Relaxed structures: Sn2Ge2SSe3

Shear strain was applied to Sn2Ge2SSe3 between [010] and [001]. The strain is the decrease of the right angle between them, in hundredths of a radian. Indices refer to the conventional cell of the ordered crystal (Pm). Only the atoms relaxed in the strained cells.

Sn2Ge2SSe3 (Pm), relaxed in rev-vdW-DF2 (VASP):
{"group": "Pm", "cell": {"a": 4.414, "b": 3.99, "c": 11.255, "beta": 90.23}, "sites": [["Ge", "1a", 0.8865, 0, 0.874], ["Ge", "1b", 0.381, 0.5, 0.6283], ["S", "1a", 0.5171, 0, 0.1459], ["Se", "1a", 0.9973, 0, 0.6494], ["Se", "1b", 0.0203, 0.5, 0.3566], ["Se", "1b", 0.5027, 0.5, 0.8538], ["Sn", "1a", 0.5789, 0, 0.3799], ["Sn", "1b", 0.1161, 0.5, 0.1122]]}

Sn2Ge2SSe3 (Pm), relaxed in LDA (CP2K):
{"group": "Pm", "cell": {"a": 4.333, "b": 3.91, "c": 10.903, "beta": 90.22}, "sites": [["Ge", "1a", 0.8831, 0, 0.8782], ["Ge", "1b", 0.3772, 0.5, 0.6251], ["S", "1a", 0.5182, 0, 0.1433], ["Se", "1a", 0.9953, 0, 0.6498], ["Se", "1b", 0.0217, 0.5, 0.3582], ["Se", "1b", 0.5014, 0.5, 0.8546], ["Sn", "1a", 0.5853, 0, 0.3818], ["Sn", "1b", 0.1177, 0.5, 0.1091]]}

Sn2Ge2SSe3 (Pm), +1.8% shear strain between [010] and [001], relaxed in rev-vdW-DF2 (VASP):
8
Lattice="-0.0002 -0.0191 4.4127 3.9904 0.0359 0 0.1013 11.2551 0.0028" pbc="T T T"
Se 2.011 4.031 0.092
Sn 2.021 1.279 0.513
Ge 2.088 7.083 1.683
Se 2.069 9.619 2.219
S 0.023 1.631 2.283
Sn 4.005 4.299 2.556
Ge 4.061 9.855 3.913
Se 0.088 7.29 4.402

Sn2Ge2SSe3 (Pm), +1.8% shear strain between [010] and [001], relaxed in LDA (CP2K):
8
Lattice="-0.0002 -0.0176 4.3311 3.9107 0.0348 0 0.0993 10.9056 0.0051" pbc="T T T"
Se 1.97 3.923 0.098
Sn 1.979 1.206 0.511
Ge 2.047 6.83 1.637
S 0.02 1.553 2.247
Se 2.031 9.329 2.174
Sn 3.923 4.186 2.537
Ge 3.983 9.595 3.829
Se 0.086 7.068 4.313

Sn2Ge2SSe3 (Pm), +3.6% shear strain between [010] and [001], relaxed in rev-vdW-DF2 (VASP):
8
Lattice="-0.0004 -0.0191 4.4127 3.9904 0.0718 0 0.2026 11.2551 0.0028" pbc="T T T"
Se 2.028 4.05 0.095
Sn 2.049 1.298 0.514
Ge 2.178 7.105 1.681
Se 2.143 9.64 2.217
S 0.047 1.628 2.286
Sn 4.019 4.332 2.559
Ge 4.133 9.889 3.912
Se 0.173 7.289 4.398

Sn2Ge2SSe3 (Pm), +3.6% shear strain between [010] and [001], relaxed in LDA (CP2K):
8
Lattice="-0.0004 -0.0176 4.3311 3.9107 0.0696 0 0.1985 10.9056 0.0051" pbc="T T T"
Se 1.985 3.942 0.102
Sn 2.003 1.226 0.512
Ge 2.138 6.852 1.635
Se 2.106 9.35 2.171
S 0.04 1.55 2.25
Sn 3.935 4.216 2.54
Ge 4.056 9.628 3.827
Se 0.172 7.067 4.309

Sn2Ge2SSe3 (Pm), +5.4% shear strain between [010] and [001], relaxed in rev-vdW-DF2 (VASP):
8
Lattice="-0.0005 -0.0191 4.4127 3.9904 0.1077 0 0.3039 11.2551 0.0028" pbc="T T T"
Se 2.042 4.068 0.102
Sn 2.074 1.318 0.518
Ge 2.27 7.13 1.677
Se 2.219 9.663 2.211
S 0.07 1.624 2.291
Sn 4.032 4.361 2.563
Ge 4.207 9.923 3.908
Se 0.261 7.288 4.392

Sn2Ge2SSe3 (Pm), +5.4% shear strain between [010] and [001], relaxed in LDA (CP2K):
8
Lattice="-0.0005 -0.0176 4.3311 3.9107 0.1044 0 0.2978 10.9056 0.0051" pbc="T T T"
Se 1.999 3.961 0.11
Sn 2.026 1.246 0.515
Ge 2.23 6.878 1.631
Se 2.182 9.373 2.165
S 0.059 1.544 2.256
Sn 3.947 4.243 2.544
Ge 4.13 9.66 3.823
Se 0.259 7.066 4.302
